Hexagonal CBi2N from first principles

CBi2N was derived from CSb2N (P-6m2; itself made from NbN by substitution) by replacing Sb by Bi.

VASP relaxed the cell in PBE, with PBE PAW potentials (C, N, Bi_d), a 520 eV cutoff, Gaussian smearing of 0.1 eV. A copy was also relaxed with the machine-learned potential PET-MAD-S 1.6 and SCAN (VASP).

Computing times, on virtual CPUs of a shared server
Method | k-points | One run
PBE (VASP) | 14×14×6 | 71 s on 1 CPU
SCAN (VASP) | 14×14×6 | 3.7 min on 1 CPU
PET-MAD-S 1.6 | n/a | under 1 s on 1 CPU
One run is the wall time to compute the 4-atom cell from scratch, at fixed geometry with those k-points, plus any analysis of its bands, orbitals and charges, which differs between methods.

A machine-learned potential finds that this structure, once disturbed, distorts and gains at least 291 meV per atom. The density of states is a broadened average over interpolated bands, and can be 20% or more from the value at the Fermi level itself. The formation energy's elemental references include diamond-cubic C. The Fermi velocity is from interpolated bands, which at times puts it 10 to 20% too low.

Property | Method and value
Formation energy (eV/atom) | PBE gives 1.444, PET-MAD-S 1.6 gives 1.495, SCAN gives 1.593
Volume per atom (Å³) | PBE gives 17.43, PET-MAD-S 1.6 gives 16.80, SCAN gives 17.09
Density of states at E_F (states/eV per atom) | PBE gives 0.51, SCAN gives 0.45
Highest phonon at Γ (cm⁻¹) | PET-MAD-S 1.6 gives 307
Mean Fermi velocity (10⁵ m/s) | PBE gives 6.5, SCAN gives 7.4

It has no band gap in PBE, and the states at the Fermi level are mainly N p and C p.

At 0 K, local-orbital PBE in the program CP2K finds it unstable, with imaginary vibration at the zone centre (down to 237i cm⁻¹). In PBE it is unstable against its elements.

The crystal is hexagonal (P-6m2). Its primitive cell in extended XYZ format, in Å:
4
Lattice="3.5078 0 0 -1.7539 3.0378 0 0 0 6.5447" pbc="T T T"
C 0 0 3.272
N 0 0 0
Bi 0 2.025 1.662
Bi 0 2.025 4.883